Relaxed structures: GaTe

In a sheet of GaTe, one Ga atom in 18 was replaced by Ge or In. All runs used one cell of 36 atoms, in which the atoms and the in-plane lattice relaxed.

Ge substituting for Ga in a sheet of GaTe, 1 in 18, relaxed in PBEsol (GPAW):
36
Lattice="12.1763 0 0 -6.0881 10.545 0 0 0 18.0144" pbc="T T F"
Te 2.095 1.134 6.476
Te 10.082 1.134 6.476
Te 6.088 1.171 6.512
Te 4.06 4.687 6.51
Te 8.117 4.687 6.51
Te 0 4.762 6.476
Te -2.029 8.202 6.512
Te 2.029 8.202 6.512
Te 6.088 8.201 6.51
Ge 0 2.343 7.699
Ga 4.071 2.35 7.795
Ga 8.105 2.35 7.795
Ga -2.041 5.866 7.795
Ga 2.041 5.866 7.795
Ga 6.088 5.858 7.785
Ga -4.059 9.359 7.795
Ga 0 9.373 7.792
Ga 4.059 9.359 7.795
Ga 4.062 2.343 10.235
Ga 8.114 2.343 10.235
Ga -2.031 5.862 10.235
Ga 2.031 5.862 10.235
Ga 6.088 5.858 10.225
Ga -4.056 9.37 10.235
Ga 0 9.373 10.232
Ga 4.056 9.37 10.235
Ga 0 2.343 10.26
Te 2.049 1.161 11.516
Te 6.088 1.171 11.509
Te 10.128 1.161 11.516
Te 0 4.709 11.516
Te 4.061 4.688 11.503
Te 8.115 4.688 11.503
Te -2.028 8.202 11.509
Te 2.028 8.202 11.509
Te 6.088 8.199 11.503

In substituting for Ga in a sheet of GaTe, 1 in 18, relaxed in PBEsol (GPAW):
36
Lattice="12.1943 0 0 -6.0971 10.5605 0 0 0 18.0144" pbc="T T F"
Te 2.121 1.122 6.419
Te 10.073 1.122 6.419
Te 0 4.796 6.419
Te 6.097 1.18 6.53
Te 4.058 4.69 6.528
Te 8.136 4.69 6.528
Te -2.038 8.21 6.53
Te 2.038 8.21 6.53
Te 6.097 8.222 6.528
In 0 2.347 7.799
Ga 4.055 2.332 7.783
Ga 8.139 2.332 7.783
Ga -2.015 5.866 7.783
Ga 2.015 5.866 7.783
Ga 6.097 5.867 7.784
Ga -4.057 9.402 7.783
Ga 0 9.387 7.786
Ga 4.057 9.402 7.783
Ga 4.047 2.339 10.225
Ga 8.147 2.339 10.225
Ga -2.017 5.856 10.225
Ga 2.017 5.856 10.225
Ga 6.097 5.867 10.219
Ga -4.067 9.406 10.225
Ga 0 9.387 10.222
Ga 4.067 9.406 10.225
Ga 0 2.347 10.375
Te 6.097 1.178 11.483
Te 4.062 4.692 11.485
Te 8.132 4.692 11.485
Te -2.036 8.211 11.483
Te 2.036 8.211 11.483
Te 6.097 8.217 11.485
Te 2.062 1.157 11.565
Te 10.133 1.157 11.565
Te 0 4.727 11.565
